Relaxed structures: FeRhCoGa

Films of FeRhCoGa with (110) faces were cut to different thicknesses. Each has the bulk's composition, and bare surfaces. The in-plane lattice was held at the bulk's, and all atoms relaxed.

The (110) surface of FeRhCoGa (F-43m), 4.1 Å film, spin-polarized, relaxed in r2SCAN:
8
Lattice="5.8628 0 0 0 4.1456 0 0 0 15.0571" pbc="T T F"
Ga 5.8 2.073 6.333
Fe 3.008 2.073 6.471
Rh 1.444 0 6.55
Co 4.405 0 6.694
Co 1.474 2.073 8.363
Rh 4.376 2.073 8.507
Fe 0.076 0 8.586
Ga 2.868 0 8.724

The (110) surface of FeRhCoGa (F-43m), 4.1 Å film, spin-polarized, relaxed in PBEsol:
8
Lattice="5.8169 0 0 0 4.1132 0 0 0 15.0571" pbc="T T F"
Ga 5.748 2.057 6.336
Rh 1.449 0 6.542
Fe 2.98 2.057 6.529
Co 4.366 0 6.714
Co 1.457 2.057 8.344
Fe 0.071 0 8.528
Rh 4.358 2.057 8.515
Ga 2.839 0 8.721

The (110) surface of FeRhCoGa (F-43m), 6.2 Å film, spin-polarized, relaxed in r2SCAN:
12
Lattice="5.8628 0 0 0 4.1456 0 0 0 17.1141" pbc="T T F"
Ga 5.848 2.073 6.363
Rh 1.448 0 6.541
Fe 2.956 2.073 6.514
Co 4.422 0 6.585
Ga 2.915 0 8.557
Fe 5.857 0 8.557
Co 1.455 2.073 8.557
Rh 4.395 2.073 8.557
Co 4.422 0 10.529
Rh 1.448 0 10.573
Fe 2.956 2.073 10.6
Ga 5.848 2.073 10.751

The (110) surface of FeRhCoGa (F-43m), 6.2 Å film, spin-polarized, relaxed in PBEsol:
12
Lattice="5.8169 0 0 0 4.1132 0 0 0 17.1141" pbc="T T F"
Ga 5.788 2.057 6.347
Fe 2.941 2.057 6.54
Rh 1.435 0 6.554
Co 4.386 0 6.644
Fe 0.018 0 8.557
Ga 2.88 0 8.557
Co 1.435 2.057 8.557
Rh 4.377 2.057 8.557
Co 4.386 0 10.47
Rh 1.435 0 10.56
Fe 2.941 2.057 10.574
Ga 5.788 2.057 10.767

The (110) surface of FeRhCoGa (F-43m), 8.2 Å film, spin-polarized, relaxed in r2SCAN:
16
Lattice="5.8628 0 0 0 4.1456 0 0 0 19.1712" pbc="T T F"
Ga 5.847 2.073 6.355
Rh 1.449 0 6.534
Fe 2.953 2.073 6.495
Co 4.424 0 6.587
Co 1.461 2.073 8.518
Rh 4.395 2.073 8.542
Fe 0.003 0 8.555
Ga 2.92 0 8.565
Rh 1.463 0 10.629
Fe 2.934 2.073 10.616
Ga 5.851 2.073 10.606
Co 4.393 0 10.653
Co 1.492 2.073 12.584
Rh 4.38 2.073 12.637
Fe 0.022 0 12.676
Ga 2.916 0 12.816

The (110) surface of FeRhCoGa (F-43m), 8.2 Å film, spin-polarized, relaxed in PBEsol:
16
Lattice="5.8169 0 0 0 4.1132 0 0 0 19.1712" pbc="T T F"
Ga 5.786 2.057 6.328
Fe 2.939 2.057 6.511
Rh 1.439 0 6.578
Co 4.39 0 6.668
Co 1.443 2.057 8.516
Rh 4.368 2.057 8.532
Fe 0.008 0 8.571
Ga 2.894 0 8.591
Rh 1.46 0 10.639
Fe 2.916 2.057 10.6
Ga 5.803 2.057 10.58
Co 4.352 0 10.656
Co 1.482 2.057 12.503
Rh 4.347 2.057 12.593
Fe 0.03 0 12.66
Ga 2.877 0 12.844
